Relaxed structures: BeCdSnSiP4

In BeCdSnSiP4, every Si atom was replaced by Ge or Pb. Each began in the structure of BeCdSnSiP4, and the atoms and the lattice relaxed within its symmetry.

BeCdSnSiP4 (I-4), relaxed in HSE06 (VASP):
{"group": "I-4", "cell": {"a": 5.458, "c": 11.079}, "sites": [["Be", "2a", 0, 0, 0], ["Cd", "2d", 0, 0.5, 0.75], ["P", "8g", 0.2452, 0.2494, 0.106], ["Si", "2b", 0, 0, 0.5], ["Sn", "2c", 0, 0.5, 0.25]]}

BeCdSnGeP4 (I-4), relaxed in PBEsol (Quantum ESPRESSO):
{"group": "I-4", "cell": {"a": 5.475, "c": 11.141}, "sites": [["Be", "2a", 0, 0, 0], ["Cd", "2d", 0, 0.5, 0.75], ["Ge", "2b", 0, 0, 0.5], ["P", "8g", 0.2381, 0.7618, 0.8914], ["Sn", "2c", 0, 0.5, 0.25]]}

BeCdSnGeP4 (I-4), relaxed in r2SCAN (VASP):
{"group": "I-4", "cell": {"a": 5.512, "c": 11.203}, "sites": [["Be", "2a", 0, 0, 0], ["Cd", "2d", 0, 0.5, 0.75], ["Ge", "2b", 0, 0, 0.5], ["P", "8g", 0.2388, 0.2417, 0.1089], ["Sn", "2c", 0, 0.5, 0.25]]}

BeCdSnPbP4 (I-4), relaxed in PBEsol (Quantum ESPRESSO):
{"group": "I-4", "cell": {"a": 5.645, "c": 11.366}, "sites": [["Be", "2a", 0, 0, 0], ["Cd", "2d", 0, 0.5, 0.75], ["P", "8g", 0.2147, 0.2168, 0.117], ["Pb", "2b", 0, 0, 0.5], ["Sn", "2c", 0, 0.5, 0.25]]}

BeCdSnPbP4 (I-4), relaxed in r2SCAN (VASP):
{"group": "I-4", "cell": {"a": 5.693, "c": 11.427}, "sites": [["Be", "2a", 0, 0, 0], ["Cd", "2d", 0, 0.5, 0.75], ["P", "8g", 0.2147, 0.2202, 0.1173], ["Pb", "2b", 0, 0, 0.5], ["Sn", "2c", 0, 0.5, 0.25]]}

BeCdSnGeP4 (I-4), held on the lattice of BeCdSnSiP4, relaxed in HSE06 (VASP):
{"group": "I-4", "cell": {"a": 5.458, "c": 11.079}, "sites": [["Be", "2a", 0, 0, 0], ["Cd", "2d", 0, 0.5, 0.75], ["Ge", "2b", 0, 0, 0.5], ["P", "8g", 0.2375, 0.2412, 0.1084], ["Sn", "2c", 0, 0.5, 0.25]]}

BeCdSnGeP4 (I-4), held on the lattice of BeCdSnSiP4, relaxed in PBEsol (Quantum ESPRESSO):
{"group": "I-4", "cell": {"a": 5.433, "c": 11.03}, "sites": [["Be", "2a", 0, 0, 0], ["Cd", "2d", 0, 0.5, 0.75], ["Ge", "2b", 0, 0, 0.5], ["P", "8g", 0.2373, 0.7622, 0.8917], ["Sn", "2c", 0, 0.5, 0.25]]}

BeCdSnGeP4 (I-4), held on the lattice of BeCdSnSiP4, relaxed in r2SCAN (VASP):
{"group": "I-4", "cell": {"a": 5.468, "c": 11.097}, "sites": [["Be", "2a", 0, 0, 0], ["Cd", "2d", 0, 0.5, 0.75], ["Ge", "2b", 0, 0, 0.5], ["P", "8g", 0.2383, 0.2408, 0.1086], ["Sn", "2c", 0, 0.5, 0.25]]}
